Crystal record: CaNi2AlSi (I-4m2)

CaNi2AlSi was built from CaNi2Ga2 (I4/mmm) by replacing 50% of the Ga by Al in an ordered pattern, then replacing Ga by Si.

r2SCAN: meta-GGA DFT (VASP), gave the structure
HSE06: hybrid DFT (VASP), at the r2SCAN geometry
RPA@r2SCAN: random-phase approximation (VASP), at the r2SCAN geometry
MACE-MPA-0: machine-learned potential, relaxed for itself

Computing times, on virtual CPUs of a shared Intel Xeon server
Method | k-points | One run
r2SCAN (VASP) | 10×10×10 | not given
LAK (VASP) | 10×10×10 | not given
HSE06 (VASP) | 8×8×8 | not given
RPA@r2SCAN (VASP) | n/a | not given
MACE-MPA-0 | n/a | under 1 s on 1 CPU
PBEsol+DMFT (w2dynamics) | 12×12×12 | 4.6 min on 8 CPUs
One run is the wall time to compute the 5-atom cell from scratch, at fixed geometry with those k-points, plus any analysis of its bands, orbitals and charges, which differs between methods. HSE06 (VASP) takes its exact exchange from every second k-point along each axis. The RPA's time for a cell covers about twenty starts of its program, on the primitive cell and several k-meshes, which count as one run. DMFT's k-points and times are for primitive cells, which can have fewer atoms, and one run covers its bands and all the iterations of its loop.

The properties listed below are for a state with no moment on Ni. The RPA's numerical error is about 5 meV per atom in a crystal with a clear gap and 15 in one without, or at times three times that, so it doesn't resolve smaller differences. Its formation energies count from magnetic elements whose own energies can be 0.1 to 0.2 eV per atom off. HSE06 tends to make a metal's bands too wide and its moments too large, so a GGA is often nearer to measurement. The density of states is a broadened average over interpolated bands, and can be 20% or more from the value at the Fermi level itself.

Property | Method and value
Formation energy (eV/atom) | r2SCAN gives −0.465, RPA@r2SCAN gives −0.402, MACE-MPA-0 gives −0.475
Volume per atom (Å³) | r2SCAN gives 15.71, MACE-MPA-0 gives 16.13
Bulk modulus (GPa) | MACE-MPA-0 gives 81
Density of states at E_F (states/eV per atom) | r2SCAN gives 0.54, HSE06 gives 0.38

It has no band gap in r2SCAN, and the states at the Fermi level are mainly Ni d. It has none in HSE06 either. Dynamical mean-field theory (PBEsol+DMFT in w2dynamics; U = 8.5 eV and J = 0.93 eV on Ni d) describes the paramagnet at 600 K. Such results depend on U and J. The paramagnet is a Fermi liquid. It has a mass enhancement of 1.1 and no large unscreened d moment.

At 0 K, MACE-MPA-0 finds no imaginary vibration in a supercell of 40 atoms.

data_CaNi2AlSi
_symmetry_space_group_name_H-M 'I-4m2'
_symmetry_Int_Tables_number 119
_cell_length_a 3.958
_cell_length_b 3.958
_cell_length_c 10.033
_cell_angle_alpha 90
_cell_angle_beta 90
_cell_angle_gamma 90
loop_
_atom_site_label
_atom_site_fract_x
_atom_site_fract_y
_atom_site_fract_z
Ca1 0 0 0
Ni1 0 0 0.3783
Al1 0 0.5 0.25
Si1 0.5 0 0.25